Relaxed structures: TiAlV2C4

One point defect at a time was put into TiAlV2C4: C vacancy (next to 2 Al, 1 Ti and 3 V); Al vacancy; V vacancy. The perfect cell has 32 atoms. Its lattice was held, and the atoms relaxed.

TiAlV2C4 (P-1), relaxed in r2SCAN:
{"group": "P-1", "cell": {"a": 2.961, "b": 5.123, "c": 5.194, "alpha": 99.28, "beta": 106.56, "gamma": 90.0}, "sites": [["Al", "1c", 0, 0.5, 0], ["C", "2i", 0.1293, 0.8743, 0.2585], ["C", "2i", 0.3711, 0.6212, 0.7418], ["Ti", "1d", 0.5, 0, 0], ["V", "2i", 0.2516, 0.2519, 0.5025]]}

TiAlV2C4 (P-1), relaxed in PBEsol:
{"group": "P-1", "cell": {"a": 2.943, "b": 5.088, "c": 5.17, "alpha": 99.24, "beta": 106.54, "gamma": 90.0}, "sites": [["Al", "1c", 0, 0.5, 0], ["C", "2i", 0.1295, 0.875, 0.259], ["C", "2i", 0.3705, 0.6218, 0.7413], ["Ti", "1d", 0.5, 0, 0], ["V", "2i", 0.2506, 0.2511, 0.5017]]}

TiAlV2C4 (P-1), relaxed in r2SCAN+rVV10:
{"group": "P-1", "cell": {"a": 2.956, "b": 5.116, "c": 5.186, "alpha": 99.29, "beta": 106.56, "gamma": 90.0}, "sites": [["Al", "1c", 0, 0.5, 0], ["C", "2i", 0.1294, 0.8743, 0.2585], ["C", "2i", 0.3712, 0.6212, 0.7418], ["Ti", "1d", 0.5, 0, 0], ["V", "2i", 0.2516, 0.2519, 0.5024]]}

A neutral C vacancy (next to 2 Al, 1 Ti and 3 V) in TiAlV2C4 (P-1), 32-atom cell, relaxed in r2SCAN:
31
Lattice="-4.9783 -4.4412 -0.0183 -4.098 1.4804 -5.0649 0.8803 -5.9216 -5.0466" pbc="T T T"
V -5.938 -5.956 -8.78
C -7.257 -7.4 -8.21
Al -3.719 -7.347 -7.572
Al -3.637 -4.43 -7.582
C -5.024 -8.881 -7
C -5.049 -5.913 -6.985
C -5.054 -2.948 -6.976
V -1.39 -5.962 -6.394
V -6.375 -4.415 -6.394
V -6.41 -7.401 -6.243
C -7.685 -2.936 -5.752
C -2.699 -7.426 -5.73
C -2.701 -4.432 -5.67
C -2.701 -1.488 -5.667
Ti -4.151 -2.964 -5.152
Ti -4.088 -8.879 -5.102
Ti -4.064 -5.918 -5.075
Ti -4.067 -0.004 -5.061
C -5.516 -7.4 -4.431
C -0.516 -5.909 -4.406
C -5.48 -4.441 -4.426
C -5.492 -1.489 -4.433
V -1.738 -1.345 -3.856
V -1.734 -4.586 -3.841
V -6.812 -2.925 -3.758
C -3.147 -5.92 -3.152
C -3.154 -0.008 -3.15
Al -4.58 -4.505 -2.518
Al 0.416 -2.966 -2.54
C -0.982 -1.505 -1.926
V -2.27 -2.941 -1.124

A neutral C vacancy (next to 2 Al, 1 Ti and 3 V) in TiAlV2C4 (P-1), 32-atom cell, relaxed in PBEsol:
31
Lattice="-4.9559 -4.4146 -0.0212 -4.0825 1.4715 -5.0332 0.8733 -5.8861 -5.012" pbc="T T T"
V -5.918 -5.912 -8.744
C -7.226 -7.357 -8.161
Al -3.695 -7.31 -7.524
Al -3.63 -4.407 -7.532
C -5.011 -8.826 -6.949
C -5.034 -5.881 -6.936
C -5.039 -2.929 -6.932
V -1.385 -5.918 -6.336
V -6.35 -4.395 -6.342
V -6.374 -7.358 -6.221
C -2.689 -7.378 -5.683
C -7.651 -2.92 -5.71
C -2.69 -4.408 -5.634
C -2.689 -1.478 -5.631
Ti -4.073 -8.825 -5.059
Ti -4.131 -2.946 -5.12
Ti -4.055 -5.883 -5.041
Ti -4.057 -0.005 -5.03
C -5.494 -7.356 -4.404
C -0.519 -5.877 -4.383
C -5.462 -4.411 -4.407
C -5.47 -1.481 -4.409
V -1.74 -4.545 -3.813
V -6.787 -2.917 -3.752
V -1.741 -1.346 -3.824
C -3.132 -5.884 -3.136
C -3.138 -0.006 -3.134
Al -4.556 -4.469 -2.507
Al 0.419 -2.946 -2.518
C -0.979 -1.497 -1.912
V -2.258 -2.926 -1.125

A neutral C vacancy (next to 2 Al, 1 Ti and 3 V) in TiAlV2C4 (P-1), 32-atom cell, relaxed in r2SCAN+rVV10:
31
Lattice="-4.9713 -4.4344 -0.018 -4.0919 1.4781 -5.0575 0.8794 -5.9125 -5.0395" pbc="T T T"
V -5.928 -5.944 -8.772
C -7.246 -7.389 -8.197
Al -3.708 -7.339 -7.563
Al -3.633 -4.424 -7.571
C -5.017 -8.867 -6.989
C -5.041 -5.906 -6.975
C -5.046 -2.944 -6.965
V -1.387 -5.951 -6.381
V -6.366 -4.409 -6.383
V -6.399 -7.389 -6.24
C -2.695 -7.413 -5.721
C -2.697 -4.425 -5.662
C -7.673 -2.932 -5.742
C -2.696 -1.485 -5.66
Ti -4.082 -8.865 -5.091
Ti -4.06 -5.91 -5.068
Ti -4.143 -2.96 -5.141
Ti -4.063 -0.003 -5.054
C -5.508 -7.389 -4.424
C -0.515 -5.899 -4.401
C -5.473 -4.434 -4.42
C -5.485 -1.487 -4.427
V -1.735 -4.573 -3.834
V -6.803 -2.923 -3.754
V -1.738 -1.347 -3.847
C -3.143 -5.91 -3.148
C -3.15 -0.007 -3.146
Al -4.57 -4.494 -2.515
Al 0.417 -2.961 -2.535
C -0.979 -1.503 -1.923
V -2.268 -2.938 -1.127

A neutral Al vacancy in TiAlV2C4 (P-1), 32-atom cell, relaxed in r2SCAN:
{"group": "P-1", "cell": {"a": 6.671, "b": 6.681, "c": 7.83, "alpha": 75.4, "beta": 65.08, "gamma": 71.8}, "sites": [["Al", "1d", 0.5, 0, 0], ["Al", "2i", 0.2456, 0.2583, 0.7431], ["C", "2i", 0.0239, 0.2137, 0.4112], ["C", "2i", 0.1055, 0.6655, 0.2086], ["C", "2i", 0.1533, 0.0893, 0.0304], ["C", "2i", 0.2212, 0.5357, 0.839], ["C", "2i", 0.2747, 0.9712, 0.6581], ["C", "2i", 0.3539, 0.4151, 0.4618], ["C", "2i", 0.4015, 0.8361, 0.2842], ["C", "2i", 0.4723, 0.2824, 0.0946], ["Ti", "2i", 0.1259, 0.3738, 0.1266], ["Ti", "2i", 0.3721, 0.1275, 0.377], ["V", "2i", 0.0629, 0.9215, 0.312], ["V", "2i", 0.1873, 0.8167, 0.9343], ["V", "2i", 0.2994, 0.6834, 0.5593], ["V", "2i", 0.4335, 0.5572, 0.1952]]}

A neutral Al vacancy in TiAlV2C4 (P-1), 32-atom cell, relaxed in PBEsol:
{"group": "P-1", "cell": {"a": 6.637, "b": 6.646, "c": 7.78, "alpha": 75.44, "beta": 65.07, "gamma": 71.71}, "sites": [["Al", "1d", 0.5, 0, 0], ["Al", "2i", 0.2451, 0.2578, 0.7433], ["C", "2i", 0.0238, 0.215, 0.4118], ["C", "2i", 0.1054, 0.6641, 0.211], ["C", "2i", 0.1525, 0.0895, 0.031], ["C", "2i", 0.2216, 0.536, 0.8396], ["C", "2i", 0.275, 0.9688, 0.6583], ["C", "2i", 0.3525, 0.4152, 0.462], ["C", "2i", 0.4017, 0.837, 0.2844], ["C", "2i", 0.473, 0.2832, 0.0936], ["Ti", "2i", 0.1258, 0.3744, 0.1265], ["Ti", "2i", 0.3725, 0.1276, 0.3766], ["V", "2i", 0.063, 0.9243, 0.3126], ["V", "2i", 0.1873, 0.8158, 0.934], ["V", "2i", 0.3017, 0.6837, 0.5599], ["V", "2i", 0.4335, 0.5588, 0.1932]]}

A neutral Al vacancy in TiAlV2C4 (P-1), 32-atom cell, relaxed in r2SCAN+rVV10:
{"group": "P-1", "cell": {"a": 6.662, "b": 6.671, "c": 7.818, "alpha": 75.4, "beta": 65.09, "gamma": 71.8}, "sites": [["Al", "1d", 0.5, 0, 0], ["Al", "2i", 0.2455, 0.2582, 0.7431], ["C", "2i", 0.024, 0.2139, 0.4112], ["C", "2i", 0.1053, 0.6651, 0.2091], ["C", "2i", 0.1533, 0.0893, 0.0305], ["C", "2i", 0.2213, 0.5357, 0.8392], ["C", "2i", 0.2747, 0.9709, 0.6581], ["C", "2i", 0.3534, 0.4151, 0.4618], ["C", "2i", 0.4018, 0.8363, 0.2842], ["C", "2i", 0.4726, 0.2825, 0.0944], ["Ti", "2i", 0.1258, 0.3739, 0.1267], ["Ti", "2i", 0.3722, 0.1274, 0.3769], ["V", "2i", 0.0627, 0.9224, 0.3121], ["V", "2i", 0.1874, 0.8162, 0.9346], ["V", "2i", 0.2998, 0.6835, 0.5595], ["V", "2i", 0.4334, 0.5574, 0.1952]]}

A neutral V vacancy in TiAlV2C4 (P-1), 32-atom cell, relaxed in r2SCAN:
31
Lattice="-4.9783 -4.4412 -0.0183 -4.098 1.4804 -5.0649 0.8803 -5.9216 -5.0466" pbc="T T T"
V -5.942 -5.958 -8.929
C -7.237 -7.407 -8.231
Al -3.641 -4.504 -7.614
C -5.038 -3.053 -7.048
C -5.037 -8.861 -6.95
C -5.062 -5.947 -6.946
V -6.38 -4.414 -6.366
V -6.361 -7.393 -6.334
V -1.345 -5.946 -6.321
C -2.708 -4.438 -5.708
C -7.687 -3.018 -5.651
C -2.731 -1.487 -5.73
C -2.703 -7.348 -5.613
Ti -4.065 -8.891 -5.07
Ti -4.148 -2.943 -5.147
Ti -4.144 -0.047 -5.085
Ti -4.118 -5.889 -5.045
C -5.487 -4.398 -4.453
C -5.508 -7.399 -4.441
C -0.508 -5.961 -4.434
C -5.476 -1.489 -4.338
V -6.808 -2.943 -3.886
V -1.864 -4.396 -3.723
V -1.871 -1.504 -3.693
C -3.109 -2.95 -3.22
C -3.153 -5.898 -3.144
C -3.123 -0.022 -3.141
Al -4.47 -4.365 -2.517
Al 0.361 -2.95 -2.533
Al -4.459 -1.511 -2.465
C -0.94 -1.388 -1.959

A neutral V vacancy in TiAlV2C4 (P-1), 32-atom cell, relaxed in PBEsol:
31
Lattice="-4.9559 -4.4146 -0.0212 -4.0825 1.4715 -5.0332 0.8733 -5.8861 -5.012" pbc="T T T"
V -5.919 -5.913 -8.854
C -7.214 -7.36 -8.174
Al -3.631 -4.469 -7.561
C -5.035 -3.018 -6.985
C -5.026 -8.809 -6.917
C -5.042 -5.912 -6.91
V -6.341 -7.351 -6.294
V -1.348 -5.916 -6.282
V -6.353 -4.386 -6.316
C -2.697 -4.414 -5.664
C -2.713 -1.475 -5.678
C -2.681 -7.317 -5.587
C -7.644 -2.985 -5.625
Ti -4.13 -2.928 -5.105
Ti -4.125 -0.037 -5.051
Ti -4.053 -8.835 -5.038
Ti -4.102 -5.861 -5.016
C -5.485 -7.358 -4.42
C -0.513 -5.913 -4.401
C -5.465 -4.383 -4.422
C -5.463 -1.477 -4.332
V -6.78 -2.925 -3.844
V -1.853 -4.381 -3.721
V -1.861 -1.495 -3.7
C -3.091 -2.933 -3.196
C -3.138 -5.875 -3.129
C -3.11 -0.013 -3.131
Al -4.45 -4.346 -2.506
Al 0.359 -2.934 -2.51
Al -4.438 -1.498 -2.458
C -0.949 -1.394 -1.935

A neutral V vacancy in TiAlV2C4 (P-1), 32-atom cell, relaxed in r2SCAN+rVV10:
31
Lattice="-4.9713 -4.4344 -0.018 -4.0919 1.4781 -5.0575 0.8794 -5.9125 -5.0395" pbc="T T T"
V -5.934 -5.945 -8.915
C -7.228 -7.395 -8.219
Al -3.637 -4.495 -7.603
C -5.033 -3.045 -7.035
C -5.03 -8.847 -6.942
C -5.053 -5.938 -6.937
V -6.37 -4.411 -6.355
V -6.352 -7.383 -6.324
V -1.347 -5.933 -6.31
C -2.704 -4.431 -5.7
C -2.726 -1.485 -5.722
C -2.697 -7.339 -5.607
C -7.674 -3.01 -5.645
Ti -4.058 -8.877 -5.064
Ti -4.143 -2.938 -5.137
Ti -4.138 -0.046 -5.078
Ti -4.11 -5.881 -5.038
C -5.499 -7.388 -4.435
C -0.508 -5.95 -4.428
C -5.48 -4.394 -4.445
C -5.469 -1.487 -4.337
V -6.802 -2.94 -3.88
V -1.858 -4.388 -3.716
V -1.863 -1.499 -3.685
C -3.105 -2.947 -3.211
C -3.148 -5.892 -3.14
C -3.119 -0.02 -3.138
Al -4.462 -4.36 -2.514
Al 0.362 -2.947 -2.531
Al -4.451 -1.509 -2.463
C -0.94 -1.389 -1.955
